Relaxed structures: VRu4Ge3

Films of VRu4Ge3 with (100) faces were cut to different thicknesses. Each has the bulk's composition, and bare surfaces. Indices refer to the conventional cell of the ordered crystal (I4/mmm). The in-plane lattice was held at the bulk's, and all atoms relaxed.

The (100) surface of VRu4Ge3 (I4/mmm), 4.2 Å film, spin-polarized, relaxed in r2SCAN:
16
Lattice="12.0476 0 0 0 4.2387 0 0 0 15.1121" pbc="T T F"
Ge 0 2.119 6.182
Ru 1.56 0 6.347
Ru 10.488 0 6.347
Ge 3.278 2.119 6.373
Ge 8.77 2.119 6.373
Ru 4.518 0 6.885
Ru 7.53 0 6.885
V 6.024 2.119 6.978
V 0 0 8.134
Ru 1.506 2.119 8.227
Ru 10.542 2.119 8.227
Ge 2.746 0 8.739
Ge 9.301 0 8.739
Ru 4.464 2.119 8.765
Ru 7.583 2.119 8.765
Ge 6.024 0 8.93

The (100) surface of VRu4Ge3 (I4/mmm), 4.2 Å film, spin-polarized, relaxed in PBEsol:
16
Lattice="11.9932 0 0 0 4.2242 0 0 0 15.1121" pbc="T T F"
Ge 0 2.112 6.193
Ru 1.553 0 6.368
Ru 10.44 0 6.368
Ge 3.247 2.112 6.365
Ge 8.747 2.112 6.365
Ru 4.496 0 6.872
Ru 7.497 0 6.872
V 5.997 2.112 6.961
V 0 0 8.151
Ru 1.501 2.112 8.24
Ru 10.493 2.112 8.24
Ge 2.75 0 8.747
Ge 9.243 0 8.747
Ru 4.444 2.112 8.745
Ru 7.55 2.112 8.745
Ge 5.997 0 8.919

The (100) surface of VRu4Ge3 (I4/mmm), 6.3 Å film, spin-polarized, relaxed in r2SCAN:
24
Lattice="12.0476 0 0 0 4.2387 0 0 0 17.2242" pbc="T T F"
Ge 3.143 2.119 6.219
Ge 8.904 2.119 6.219
Ru 1.565 0 6.589
Ru 10.483 0 6.589
Ge 0 2.119 6.556
V 6.024 2.119 6.628
Ru 4.499 0 6.659
Ru 7.549 0 6.659
V 0 0 8.612
Ge 2.952 0 8.612
Ge 6.024 0 8.612
Ge 9.096 0 8.612
Ru 1.544 2.119 8.612
Ru 4.538 2.119 8.612
Ru 7.51 2.119 8.612
Ru 10.504 2.119 8.612
Ru 1.565 0 10.635
Ru 4.499 0 10.565
Ru 7.549 0 10.565
Ru 10.483 0 10.635
V 6.024 2.119 10.596
Ge 0 2.119 10.668
Ge 3.143 2.119 11.005
Ge 8.904 2.119 11.005

The (100) surface of VRu4Ge3 (I4/mmm), 6.3 Å film, spin-polarized, relaxed in PBEsol:
24
Lattice="11.9932 0 0 0 4.2242 0 0 0 17.2242" pbc="T T F"
Ge 3.106 2.112 6.235
Ge 8.887 2.112 6.235
Ge 0 2.112 6.549
Ru 1.549 0 6.592
Ru 10.444 0 6.592
V 5.997 2.112 6.638
Ru 4.474 0 6.664
Ru 7.519 0 6.664
V 0 0 8.612
Ge 2.937 0 8.612
Ge 5.997 0 8.612
Ge 9.057 0 8.612
Ru 1.543 2.112 8.612
Ru 4.511 2.112 8.612
Ru 7.482 2.112 8.612
Ru 10.451 2.112 8.612
Ru 1.549 0 10.632
Ru 4.474 0 10.561
Ru 7.519 0 10.561
Ru 10.444 0 10.632
V 5.997 2.112 10.587
Ge 0 2.112 10.675
Ge 3.106 2.112 10.989
Ge 8.887 2.112 10.989

The (100) surface of VRu4Ge3 (I4/mmm), 8.4 Å film, spin-polarized, relaxed in r2SCAN:
32
Lattice="12.0476 0 0 0 4.2387 0 0 0 19.3363" pbc="T T F"
Ge 3.229 2.119 6.217
Ge 8.818 2.119 6.217
Ru 1.594 0 6.549
Ru 10.454 0 6.549
Ge 0 2.119 6.459
Ru 4.517 0 6.715
Ru 7.531 0 6.715
V 6.024 2.119 6.693
V 0 0 8.389
Ge 2.971 0 8.598
Ge 9.076 0 8.598
Ru 1.524 2.119 8.595
Ru 10.523 2.119 8.595
Ge 6.024 0 8.73
Ru 4.518 2.119 8.682
Ru 7.529 2.119 8.682
Ge 0 2.119 10.607
Ru 1.505 0 10.654
Ru 4.5 0 10.742
Ru 7.548 0 10.742
Ru 10.542 0 10.654
Ge 3.053 2.119 10.738
Ge 8.995 2.119 10.738
V 6.024 2.119 10.947
V 0 0 12.643
Ru 1.507 2.119 12.621
Ru 10.541 2.119 12.621
Ru 4.43 2.119 12.787
Ru 7.617 2.119 12.787
Ge 6.024 0 12.878
Ge 2.795 0 13.12
Ge 9.253 0 13.12

The (100) surface of VRu4Ge3 (I4/mmm), 8.4 Å film, spin-polarized, relaxed in PBEsol:
32
Lattice="11.9932 0 0 0 4.2242 0 0 0 19.3363" pbc="T T F"
Ge 3.195 2.112 6.238
Ge 8.798 2.112 6.238
Ge 0 2.112 6.459
Ru 1.586 0 6.563
Ru 10.407 0 6.563
Ru 4.494 0 6.718
Ru 7.499 0 6.718
V 5.997 2.112 6.701
V 0 0 8.372
Ge 2.962 0 8.61
Ge 9.032 0 8.61
Ru 1.522 2.112 8.603
Ru 10.471 2.112 8.603
Ge 5.997 0 8.728
Ru 4.501 2.112 8.677
Ru 7.493 2.112 8.677
Ge 0 2.112 10.608
Ru 1.496 0 10.659
Ru 4.474 0 10.733
Ru 7.519 0 10.733
Ru 10.497 0 10.659
Ge 3.035 2.112 10.726
Ge 8.958 2.112 10.726
V 5.997 2.112 10.964
V 0 0 12.635
Ru 1.503 2.112 12.618
Ru 10.49 2.112 12.618
Ru 4.411 2.112 12.773
Ru 7.583 2.112 12.773
Ge 5.997 0 12.878
Ge 2.802 0 13.098
Ge 9.192 0 13.098

The (100) surface of VRu4Ge3 (I4/mmm), 10.6 Å film, spin-polarized, relaxed in r2SCAN:
40
Lattice="12.0476 0 0 0 4.2387 0 0 0 21.4484" pbc="T T F"
Ge 3.203 2.119 6.18
Ge 8.845 2.119 6.18
Ge 0 2.119 6.482
Ru 1.581 0 6.586
Ru 10.467 0 6.586
V 6.024 2.119 6.62
Ru 4.494 0 6.69
Ru 7.554 0 6.69
V 0 0 8.437
Ge 2.951 0 8.616
Ge 6.024 0 8.642
Ge 9.096 0 8.616
Ru 1.497 2.119 8.664
Ru 4.522 2.119 8.656
Ru 7.526 2.119 8.656
Ru 10.55 2.119 8.664
Ru 1.526 0 10.724
Ru 4.527 0 10.724
Ru 7.52 0 10.724
Ru 10.521 0 10.724
Ge 0 2.119 10.724
Ge 3.01 2.119 10.724
V 6.024 2.119 10.724
Ge 9.038 2.119 10.724
Ge 2.951 0 12.832
Ge 6.024 0 12.807
Ge 9.096 0 12.832
Ru 1.497 2.119 12.784
Ru 4.522 2.119 12.793
Ru 7.526 2.119 12.793
Ru 10.55 2.119 12.784
V 0 0 13.011
Ru 4.494 0 14.758
Ru 7.554 0 14.758
V 6.024 2.119 14.828
Ru 1.581 0 14.863
Ru 10.467 0 14.863
Ge 0 2.119 14.967
Ge 3.203 2.119 15.268
Ge 8.845 2.119 15.268

The (100) surface of VRu4Ge3 (I4/mmm), 10.6 Å film, spin-polarized, relaxed in PBEsol:
40
Lattice="11.9932 0 0 0 4.2242 0 0 0 21.4484" pbc="T T F"
Ge 3.163 2.112 6.224
Ge 8.83 2.112 6.224
Ge 0 2.112 6.475
Ru 1.576 0 6.593
Ru 10.418 0 6.593
V 5.997 2.112 6.645
Ru 4.472 0 6.706
Ru 7.521 0 6.706
V 0 0 8.409
Ge 2.936 0 8.635
Ge 9.057 0 8.635
Ge 5.997 0 8.657
Ru 1.492 2.112 8.657
Ru 4.497 2.112 8.662
Ru 7.496 2.112 8.662
Ru 10.501 2.112 8.657
Ru 1.5 0 10.724
Ru 4.497 0 10.724
Ru 7.496 0 10.724
Ru 10.493 0 10.724
Ge 0 2.112 10.724
Ge 2.988 2.112 10.724
V 5.997 2.112 10.724
Ge 9.005 2.112 10.724
Ge 2.936 0 12.813
Ge 5.997 0 12.791
Ge 9.057 0 12.813
Ru 1.492 2.112 12.792
Ru 4.497 2.112 12.787
Ru 7.496 2.112 12.787
Ru 10.501 2.112 12.792
V 0 0 13.039
Ru 4.472 0 14.742
Ru 7.521 0 14.742
V 5.997 2.112 14.804
Ru 1.576 0 14.855
Ru 10.418 0 14.855
Ge 0 2.112 14.974
Ge 3.163 2.112 15.225
Ge 8.83 2.112 15.225
